Crystal record: Au3Sn (Cmcm)

The starting structure is a calculated one from the Alexandria database (agm003296706).

Structure relaxed by r2SCAN in our DFT code. Relaxed separately: PBEsol (our DFT code) and the machine-learned potential PET-OMat-S.

Computing times, on virtual CPUs of a shared AMD EPYC server
Method | k-points | One run
r2SCAN (our DFT code) | 10×10×4 | 2 min on 1 CPU
r2SCAN (VASP) | 10×10×4 | not given
PBEsol (our DFT code) | 10×10×4 | 61 s on 1 CPU
r2SCAN+SOC (our DFT code) | 10×10×4 | 4 min on 4 CPUs
PET-OMat-S | n/a | under 1 s on 1 CPU
One run is the wall time to compute the 8-atom cell from scratch, at fixed geometry with those k-points, plus any analysis of its bands, orbitals and charges, which differs between methods.

A machine-learned potential finds that this structure, once disturbed, distorts and gains at least 15 meV per atom. The density of states is a broadened average over interpolated bands, and can be 20% or more from the value at the Fermi level itself.

Property | r2SCAN | PBEsol | PET-OMat-S
Formation energy (eV/atom) | −0.010 | −0.042 | −0.071
Volume per atom (Å³) | 20.38 | 19.54 | 20.71
Density of states within 0.4 eV of E_F (states/eV per atom) | 0.37 | 0.40 | n/a

It has no band gap in r2SCAN. The hybrid HSE06 in our DFT code has no result, as it relaxes the crystal to another structure. The hybrid HSE12s in our DFT code has no result, as it relaxes the crystal to another structure.

At 0 K, PBEsol finds no imaginary vibration at the zone centre, though PET-OMat-S finds a vibration that is very soft or unstable.

data_Au3Sn
_symmetry_space_group_name_H-M 'Cmcm'
_symmetry_Int_Tables_number 63
_cell_length_a 3.679
_cell_length_b 10.752
_cell_length_c 8.247
_cell_angle_alpha 90
_cell_angle_beta 90
_cell_angle_gamma 90
loop_
_atom_site_label
_atom_site_fract_x
_atom_site_fract_y
_atom_site_fract_z
Sn1 0 0.0689 0.25
Au1 0 0.1827 0.75
Au2 0 0.6321 0.0055